Relaxed structures: Tl4O3

Biaxial strain was applied to a sheet of Tl4O3 in its plane. Positive strain is tensile. Only the atoms relaxed in the strained cells.

A sheet of Tl4O3, relaxed in PBEsol (Quantum ESPRESSO):
14
Lattice="3.4722 0 0 0 7.5618 0 0 0 20.6405" pbc="T T F"
Tl 0.868 6.328 6.584
Tl 0.868 2.817 6.668
O 2.604 4.585 6.973
Tl 2.604 0.822 8.948
Tl 2.604 4.597 9.207
O 0.868 6.188 9.176
O 0.868 3.077 9.291
O 2.604 0.487 11.35
Tl 0.868 6.529 11.434
O 2.604 4.938 11.464
Tl 0.868 2.742 11.692
O 0.868 6.541 13.667
Tl 2.604 0.747 13.972
Tl 2.604 4.798 14.057

A sheet of Tl4O3, -2% biaxial strain in its plane, relaxed in PBEsol (Quantum ESPRESSO):
14
Lattice="3.4024 0 0 0 7.4099 0 0 0 20.6405" pbc="T T F"
Tl 0.851 6.229 6.532
Tl 0.851 2.718 6.576
O 2.552 4.471 6.922
Tl 2.552 0.821 8.912
Tl 2.552 4.494 9.182
O 0.851 6.062 9.155
O 0.851 2.974 9.311
O 2.552 0.519 11.329
O 2.552 4.841 11.486
Tl 0.851 6.409 11.458
Tl 0.851 2.672 11.728
O 0.851 6.431 13.718
Tl 2.552 0.775 14.065
Tl 2.552 4.674 14.109

A sheet of Tl4O3, -1% biaxial strain in its plane, relaxed in PBEsol (Quantum ESPRESSO):
14
Lattice="3.4371 0 0 0 7.4856 0 0 0 20.6405" pbc="T T F"
Tl 0.859 2.771 6.625
Tl 0.859 6.283 6.559
O 2.578 4.532 6.947
Tl 2.578 0.824 8.932
Tl 2.578 4.546 9.194
O 0.859 6.125 9.167
O 0.859 3.025 9.295
O 2.578 0.503 11.346
Tl 0.859 6.467 11.447
O 2.578 4.889 11.474
Tl 0.859 2.704 11.708
O 0.859 6.482 13.694
Tl 2.578 0.757 14.016
Tl 2.578 4.731 14.082

A sheet of Tl4O3, +1% biaxial strain in its plane, relaxed in PBEsol (Quantum ESPRESSO):
14
Lattice="3.5065 0 0 0 7.6368 0 0 0 20.6405" pbc="T T F"
Tl 0.877 6.369 6.603
Tl 0.877 2.86 6.709
O 2.63 4.635 6.997
Tl 2.63 0.814 8.962
Tl 2.63 4.647 9.217
O 0.877 6.254 9.185
O 0.877 3.132 9.291
O 2.63 0.467 11.35
Tl 0.877 6.589 11.423
O 2.63 4.982 11.456
Tl 0.877 2.786 11.678
O 0.877 6.601 13.643
Tl 2.63 0.739 13.931
Tl 2.63 4.867 14.038

A sheet of Tl4O3, +2% biaxial strain in its plane, relaxed in PBEsol (Quantum ESPRESSO):
14
Lattice="3.5413 0 0 0 7.7124 0 0 0 20.6405" pbc="T T F"
Tl 0.885 6.407 6.616
Tl 0.885 2.898 6.754
O 2.656 4.685 7.021
Tl 2.656 0.794 8.975
Tl 2.656 4.699 9.227
O 0.885 6.326 9.192
O 0.885 3.195 9.294
O 2.656 0.44 11.347
O 2.656 5.021 11.448
Tl 0.885 6.648 11.414
Tl 0.885 2.841 11.666
O 0.885 6.662 13.62
Tl 2.656 0.737 13.886
Tl 2.656 4.94 14.025
